RuPdZn2 (Pmm2)

The starting structure is that of LiIr (P-6m2), with Ir replaced by equal parts of Ru and Pd and Li replaced by Zn in one ordered arrangement.

LDA: plane-wave DFT (VASP), gave the structure
PET-MAD-S 1.6: machine-learned potential, relaxed for itself

Computing times, on virtual CPUs of a shared server
Method | k-points | One run
LDA (VASP) | 14×9×8 | 4.2 min on 1 CPU
PET-MAD-S 1.6 | n/a | under 1 s on 1 CPU
One run is the wall time to compute the 4-atom cell from scratch, at fixed geometry with those k-points, plus any analysis of its bands, orbitals and charges, which differs between methods.

The density of states is a broadened average over interpolated bands, and can be 20% or more from the value at the Fermi level itself. The Fermi velocity is from interpolated bands, which at times puts it 10 to 20% too low. The k-mesh alone can make changes of about 3% in the density of states, so its trend here is hardly resolved.

Property | LDA | PET-MAD-S 1.6
Formation energy (eV/atom) | −0.113 | −0.142
Volume per atom (Å³) | 13.36 | 13.88
Bulk modulus (GPa) | 202 | 161
Density of states at E_F (states/eV per atom) | 0.71 | n/a
Shear modulus (GPa) | 74 | 58
Debye temperature from elasticity (K) | 373 | 334
Highest phonon at Γ (cm⁻¹) | 269 | 259
Mean Fermi velocity (10⁵ m/s) | 3.7 | n/a

It has no band gap in LDA, and the states at the Fermi level are mainly Ru d and Pd d. r2SCAN in the program GPAW has no result, as it didn't converge within the allowed steps.

At 0 K, LDA finds no imaginary vibration at the zone centre.

The crystal is orthorhombic (Pmm2). Its primitive cell in JSON:
{"lattice_angstrom": [[0.0, -2.6539, 0.0], [0.0, 0.0, 4.1373], [-4.8679, 0.0, 0.0]], "species": ["Zn", "Zn", "Ru", "Pd"], "fractional": [[0.5, 0.5, 0.8353], [0.0, 0.5, 0.3434], [0.0, 0.0, 0.6609], [0.5, 0.0, 0.1605]]}